Computed properties of Co3Zn3As2 (Pmm2)

Co3Zn3As2 was derived from Pt3Zn3Sb2 (Pmm2; itself made from Ag3Sn by substitution) by replacing Sb by As, then replacing Pt by Co.

How was it computed?
We optimised the atoms and lattice with plane-wave PBEsol in VASP, keeping the symmetry. For comparison we relaxed it with the machine-learned potential MACE-MPA-0.

Computing times, on virtual CPUs of a shared server
Method | k-points | One run
PBEsol (VASP) | 8×7×8 | 2.4 min on 2 CPUs
MACE-MPA-0 | n/a | under 1 s on 1 CPU
One run is the wall time to compute the 8-atom cell from scratch, at fixed geometry with those k-points, plus any analysis of its bands, orbitals and charges, which differs between methods.

The cell's proportions changed by 40% as it relaxed. A machine-learned potential finds that this structure, once disturbed, distorts and gains at least 138 meV per atom. The density of states is a broadened average over interpolated bands, and can be 20% or more from the value at the Fermi level itself. The properties listed below are for a state with no moment on Co.

Where are the atoms?
The crystal is orthorhombic (Pmm2). Its primitive cell in POSCAR format:
Co3Zn3As2
1.0
3.7849 0 0
0 6.4945 0
0 0 4.402
Zn As Co
3 2 3
Direct
0 0.5 0.249
0.5 0.2136 0.167
0.5 0.7864 0.167
0 0 0.4761
0.5 0.5 0.6744
0.5 0 0.7235
0 0.3004 0.7715
0 0.6996 0.7715

What is known of its stability?
At 0 K, MACE-MPA-0 finds it unstable against strain. In PBEsol it is unstable against its elements.

What does the calculation predict?
Property | Method and value
Formation energy (eV/atom) | PBEsol gives 0.055, MACE-MPA-0 gives 0.051
Volume per atom (Å³) | PBEsol gives 13.53, MACE-MPA-0 gives 14.45
Density of states at E_F (states/eV per atom) | PBEsol gives 0.60

It has no band gap in PBEsol, and the states at the Fermi level are mainly Co d.